Relaxed structures: LaScBi2O6

In LaScBi2O6, one O atom in 24 (site 2 of 2) was replaced by N or P. All runs used one cell of 40 atoms, in which the atoms and the lattice relaxed.

LaScBi2O6 (R3), relaxed in HSE06:
{"group": "R3", "cell": {"a": 6.061, "c": 15.103}, "sites": [["Bi", "3a", 0, 0, 0.4843], ["Bi", "3a", 0, 0, 0.9831], ["La", "3a", 0, 0, 0.7677], ["O", "9b", 0.0204, 0.428, 0.5577], ["O", "9b", 0.0283, 0.759, 0.3849], ["Sc", "3a", 0, 0, 0.2803]]}

LaScBi2O6 (R3), relaxed in PBEsol:
{"group": "R3", "cell": {"a": 5.978, "c": 14.756}, "sites": [["Bi", "3a", 0, 0, 0.0093], ["Bi", "3a", 0, 0, 0.5063], ["La", "3a", 0, 0, 0.2331], ["O", "9b", 0.0711, 0.3493, 0.7792], ["O", "9b", 0.0759, 0.6766, 0.2834], ["Sc", "3a", 0, 0, 0.7202]]}

LaScBi2O6 (R3), relaxed in HSE12:
{"group": "R3", "cell": {"a": 6.064, "c": 15.088}, "sites": [["Bi", "3a", 0, 0, 0.4835], ["Bi", "3a", 0, 0, 0.9825], ["La", "3a", 0, 0, 0.7674], ["O", "9b", 0.0213, 0.4316, 0.5581], ["O", "9b", 0.0306, 0.7617, 0.385], ["Sc", "3a", 0, 0, 0.2803]]}

N substituting for O (site 2 of 2) in LaScBi2O6 (R3), 1 in 24, spin-polarized, relaxed in HSE06:
40
Lattice="-0.0192 -7.005 -4.9873 5.8699 -3.5572 5.0863 -6.0743 -3.6949 5.2337" pbc="T T T"
Bi 2.702 -8.754 -2.47
O -0.797 -8.722 -1.952
O 1.666 -6.974 -1.861
O -1.389 -5.654 -1.518
Sc -0.132 -7.144 -0.79
Bi -2.934 -5.697 0.064
O -1.997 -7.56 0.431
N 0.815 -8.474 0.819
O 4.356 -6.884 0.831
O 1.528 -2.251 0.842
O 0.29 -5.826 0.878
O 3.359 -10.781 0.97
O -2.416 -11.301 1.159
O -5.183 -8.352 1.161
La -0.181 -3.658 1.589
La -3.053 -9.112 1.782
La 3.105 -8.606 1.777
Bi 3.033 -12.164 2.522
Bi 0.09 -7.197 2.487
Bi -5.679 -6.943 2.682
O 2.102 -6.878 3.191
O -3.601 -7.232 3.358
O 4.586 -4.632 3.501
O 1.449 -3.787 3.467
O -1.503 -9.437 3.639
O -1.289 -4.731 3.57
O 1.663 -10.051 3.691
O -4.491 -4.327 3.716
O -0.494 -12.591 3.828
Sc 2.778 -5.252 4.334
Sc -2.992 -5.53 4.516
Sc -0.12 -10.719 4.621
Bi -0.055 -3.649 4.989
Bi -2.882 -8.928 5.166
O -1.926 -7.108 5.643
O 1.032 -5.325 5.694
O 3.596 -6.462 5.872
O 0.636 -9.211 6.172
La -0.005 -7.028 6.874
Bi -0.227 -7.31 10.124

N substituting for O (site 2 of 2) in LaScBi2O6 (R3), 1 in 24, spin-polarized, relaxed in PBEsol:
40
Lattice="0.0065 -6.9028 -4.9074 5.8946 -3.4921 4.9547 -5.9474 -3.5145 5.001" pbc="T T T"
Bi -2.85 -8.572 -2.485
O -0.689 -8.651 -1.795
O 1.858 -6.597 -1.672
O -1.227 -5.42 -1.607
Sc -0.015 -6.932 -0.789
O -1.707 -7.049 0.644
N 0.77 -8.402 0.748
O 3.606 -10.712 0.829
O 4.351 -6.911 0.778
O 0.706 -5.652 0.789
O -2.212 -3 0.761
O 1.415 -1.863 0.751
O -2.161 -10.827 0.872
O -5.119 -8.269 0.867
La -0.042 -3.545 1.482
La -2.966 -8.75 1.568
La 3.007 -8.612 1.581
Bi 0.037 -7.068 2.404
Bi -5.858 -6.907 2.484
O -3.571 -7.043 3.297
O 2.219 -6.982 3.275
O 4.759 -4.802 3.332
O -1.162 -4.736 3.303
O 1.659 -3.737 3.271
O -0.625 -12.273 3.436
O 1.846 -10.018 3.404
O -1.275 -9.038 3.377
O -4.244 -3.839 3.41
Sc -2.959 -5.259 4.225
Sc 2.892 -5.221 4.182
Sc -0.025 -10.461 4.274
Bi 0.006 -3.478 4.826
Bi 2.934 -8.788 4.903
Bi -2.945 -8.721 4.883
O 1.221 -5.16 5.626
O -2.115 -6.637 5.736
O 0.721 -9.043 5.807
La 0.029 -6.932 6.538
Bi -3.008 -5.29 7.402
Bi -0.048 -7.048 9.84

N substituting for O (site 2 of 2) in LaScBi2O6 (R3), 1 in 24, spin-polarized, relaxed in HSE12:
40
Lattice="-0.0192 -7.003 -4.9727 5.862 -3.5629 5.0809 -6.0689 -3.7024 5.2304" pbc="T T T"
Bi 2.692 -8.756 -2.45
O -0.802 -8.719 -1.955
O 1.658 -6.984 -1.86
O -1.393 -5.662 -1.494
Sc -0.132 -7.153 -0.782
Bi -2.918 -5.72 0.086
O -1.997 -7.583 0.429
N 0.829 -8.458 0.826
O 4.349 -6.877 0.831
O 1.537 -2.274 0.848
O 0.266 -5.833 0.887
O 3.336 -10.781 0.987
O -2.421 -11.322 1.172
O -5.174 -8.341 1.179
La -0.187 -3.662 1.585
La -3.051 -9.129 1.787
La 3.116 -8.6 1.791
Bi 3.03 -12.162 2.522
Bi 0.097 -7.196 2.491
Bi -5.645 -6.929 2.698
O 2.1 -6.861 3.172
O -3.585 -7.23 3.344
O 4.567 -4.611 3.501
O 1.435 -3.785 3.466
O -1.51 -9.457 3.641
O -1.296 -4.733 3.573
O 1.66 -10.044 3.703
O -4.512 -4.371 3.719
O -0.471 -12.606 3.846
Sc 2.765 -5.247 4.329
Sc -2.986 -5.547 4.522
Sc -0.115 -10.725 4.634
Bi -0.062 -3.662 4.982
Bi -2.873 -8.946 5.171
O -1.916 -7.13 5.629
O 1.018 -5.34 5.672
O 3.589 -6.455 5.866
O 0.631 -9.218 6.173
La -0.006 -7.035 6.866
Bi -0.233 -7.325 10.106

P substituting for O (site 2 of 2) in LaScBi2O6 (R3), 1 in 24, spin-polarized, relaxed in HSE06:
40
Lattice="-0.0008 -6.962 -4.9665 6.1842 -3.7487 5.3423 -6.0132 -3.6492 5.2006" pbc="T T T"
Bi 2.788 -8.472 -2.268
O -0.906 -8.399 -2.032
O -1.074 -5.297 -1.802
O 1.733 -6.731 -1.745
Sc -0.231 -6.863 -0.862
O -2.002 -7.024 0.396
O -2.127 -2.913 0.79
P 0.657 -8.689 0.855
O -4.788 -8.425 1.036
O 0.537 -5.719 0.987
O 1.59 -2.191 1.104
O 3.389 -11.003 1.165
O -2.334 -11.134 1.294
La -2.569 -8.815 1.76
La -0.125 -3.57 1.841
La 3.373 -8.836 1.929
Bi -5.74 -7.291 2.529
Bi 3.244 -12.373 2.754
Bi 0.49 -6.899 2.77
O 2.548 -7.017 3.274
O -3.329 -7.423 3.645
O 2.028 -10.156 3.737
O -1.258 -4.76 3.736
O 1.543 -4.278 3.658
O -1.236 -9.56 3.846
O 4.939 -4.824 3.812
O -4.376 -4.309 3.822
O -0.043 -12.711 3.99
Sc 3.166 -5.456 4.557
Sc 0.224 -10.801 4.711
Sc -2.954 -5.532 4.687
Bi -2.765 -8.853 5.159
Bi 3.001 -9.095 5.303
Bi 0.19 -4.305 5.281
O -1.79 -7.055 5.849
O 1.368 -6.005 5.846
O 1.069 -9.42 6.25
O -1.1 -10.965 6.323
La 0.057 -7.453 7.162
Bi 0.265 -7.35 10.392

P substituting for O (site 2 of 2) in LaScBi2O6 (R3), 1 in 24, spin-polarized, relaxed in PBEsol:
40
Lattice="-0.0294 -6.8606 -4.8703 6.1374 -3.6996 5.2823 -5.9382 -3.618 5.096" pbc="T T T"
Bi 2.797 -8.401 -2.219
O -0.905 -8.299 -1.977
O 1.779 -6.574 -1.692
O -1.111 -5.204 -1.75
Sc -0.216 -6.761 -0.836
Bi -5.832 -10.433 0.197
O -1.889 -6.864 0.489
P 0.68 -8.593 0.807
O -2.134 -3.02 0.765
O -4.808 -8.341 0.95
O 0.642 -5.64 0.938
O 1.502 -1.999 1.031
O 3.449 -10.902 1.142
O -2.223 -10.979 1.245
La -2.567 -8.678 1.728
La -0.117 -3.505 1.797
La 3.36 -8.746 1.859
Bi -5.71 -7.099 2.535
Bi 3.113 -12.219 2.813
Bi 0.447 -6.816 2.757
O 2.511 -7.061 3.332
O 2.025 -10.155 3.637
O -3.358 -7.296 3.569
O -1.222 -4.75 3.598
O 1.578 -4.311 3.558
O -1.182 -9.377 3.734
O -4.267 -4.127 3.706
O 5.004 -4.989 3.766
O -0.258 -12.546 3.973
Sc -2.926 -5.459 4.548
Sc 3.183 -5.45 4.506
Sc 0.203 -10.655 4.641
Bi -2.791 -8.826 5.104
Bi 3.009 -8.9 5.209
Bi 0.183 -4.247 5.225
O -1.895 -6.912 5.852
O 1.425 -5.923 5.889
O -1.174 -10.681 6.234
O 1.05 -9.276 6.168
La -0.008 -7.358 7.088

P substituting for O (site 2 of 2) in LaScBi2O6 (R3), 1 in 24, spin-polarized, relaxed in r2SCAN:
40
Lattice="-0.0122 -6.9594 -4.9259 6.1836 -3.74 5.3025 -6.0181 -3.6569 5.157" pbc="T T T"
Bi 2.8 -8.489 -2.239
O -0.898 -8.388 -2.04
O -1.086 -5.29 -1.795
O 1.749 -6.714 -1.741
Sc -0.227 -6.858 -0.859
O -2.002 -7.021 0.39
P 0.635 -8.71 0.841
O -2.142 -2.945 0.783
O -4.851 -8.424 1.01
O 0.546 -5.74 0.961
O 3.396 -11.004 1.146
O 1.582 -2.151 1.074
O -2.308 -11.149 1.279
La -2.604 -8.821 1.729
La -0.121 -3.573 1.806
La 3.377 -8.822 1.864
Bi -5.759 -7.251 2.555
Bi 3.216 -12.363 2.763
Bi 0.458 -6.921 2.763
O 2.535 -7.048 3.26
O -3.361 -7.413 3.604
O 1.551 -4.296 3.615
O 2.013 -10.174 3.685
O -1.265 -4.763 3.675
O -1.239 -9.537 3.802
O 4.97 -4.889 3.794
O -4.366 -4.261 3.791
O -0.146 -12.706 3.993
Sc 3.169 -5.471 4.516
Sc -2.96 -5.534 4.622
Sc 0.212 -10.796 4.684
Bi -2.781 -8.873 5.14
Bi -5.917 -3.617 5.072
Bi 3.001 -9.063 5.248
Bi 0.177 -4.313 5.259
O -1.815 -7.037 5.811
O 1.401 -6.015 5.837
O 1.077 -9.414 6.22
O -1.143 -10.857 6.293
La 0.041 -7.453 7.122

P substituting for O (site 2 of 2) in LaScBi2O6 (R3), 1 in 24, spin-polarized, relaxed in HSE12:
40
Lattice="-0.0023 -6.9607 -4.9486 6.1689 -3.7468 5.323 -6.0119 -3.6565 5.1912" pbc="T T T"
Bi 2.782 -8.462 -2.254
O -0.907 -8.388 -2.034
O -1.075 -5.296 -1.8
O 1.724 -6.731 -1.743
Sc -0.234 -6.857 -0.856
O -2.019 -7.031 0.384
O -2.117 -2.901 0.791
P 0.637 -8.692 0.853
O -4.794 -8.425 1.043
O 0.513 -5.727 0.988
O 1.597 -2.198 1.106
O 3.351 -11.006 1.164
O -2.346 -11.14 1.303
La -2.576 -8.82 1.758
La -0.121 -3.571 1.84
La 3.359 -8.835 1.915
Bi -5.747 -7.298 2.537
Bi 3.24 -12.373 2.745
Bi 0.48 -6.902 2.763
O 2.536 -7.007 3.24
O -3.327 -7.43 3.643
O 2.013 -10.143 3.732
O -1.257 -4.759 3.739
O 1.528 -4.281 3.653
O -1.25 -9.565 3.85
O 4.925 -4.813 3.8
O -4.383 -4.317 3.826
O -0.05 -12.717 3.987
Sc 3.152 -5.46 4.538
Sc 0.217 -10.809 4.708
Sc -2.954 -5.539 4.682
Bi -2.762 -8.848 5.153
Bi 2.981 -9.102 5.29
Bi 0.187 -4.315 5.274
O -1.785 -7.058 5.83
O 1.358 -6.03 5.804
O 1.062 -9.433 6.24
O -1.107 -10.969 6.313
La 0.06 -7.457 7.144
Bi 0.25 -7.356 10.366
